Crystal record: Sr2ZnP2 (Ibam)

The starting structure is that of Ba2ZnAs2 (Ibam), with As replaced by P and Ba replaced by Sr.

How was it computed?
We optimised the atoms and lattice with plane-wave PBE in GPAW, keeping the symmetry. We then ran the hybrid HSE06 (VASP) and mBJ (VASP) on the result. For comparison we relaxed it with the machine-learned potential PET-OMat-S.

Computing times, on virtual CPUs of a shared server
Method | k-points | One run
PBE (GPAW) | 5×5×5 | 3.3 min on 4 CPUs
mBJ (VASP) | 5×5×5 | not given
HSE06 (VASP) | 3×3×3 | not given
PET-OMat-S | n/a | under 1 s on 1 CPU
One run is the wall time to compute the 10-atom cell from scratch, at fixed geometry with those k-points, plus any analysis of its bands, orbitals and charges, which differs between methods.

The HSE06 k-mesh misses a band edge, which was reached by a step of 0.27 eV along the PBE bands. The formation energy's elemental references include orthorhombic P.

Where are the atoms?
{"space_group": "Ibam (No. 72)", "abc_angstrom": [6.514, 12.526, 6.229], "angles": [90, 90, 90], "sites": [["P", "8j", 0.2903, 0.1113, 0], ["Zn", "4b", 0, 0.5, 0.25], ["Sr", "8j", 0.3097, 0.3595, 0]]}

What does the calculation predict?
Property | Method and value
Band gap (eV) | PBE gives 0.81, HSE06 gives 1.45, mBJ gives 1.51
Formation energy (eV/atom) | PBE gives −0.948, PET-OMat-S gives −0.937
Volume per atom (Å³) | PBE gives 25.41, PET-OMat-S gives 25.37
Bulk modulus (GPa) | PET-OMat-S gives 48
Harmonic-mean electron mass (m_e) | PBE gives 0.637, mBJ gives 0.687
Harmonic-mean hole mass (m_e) | PBE gives 0.41, mBJ gives 0.51

In PBE the gap is indirect; the valence edge is mainly P p.

What is known of its stability?
At 0 K, PET-OMat-S finds no imaginary vibration in a supercell of 80 atoms.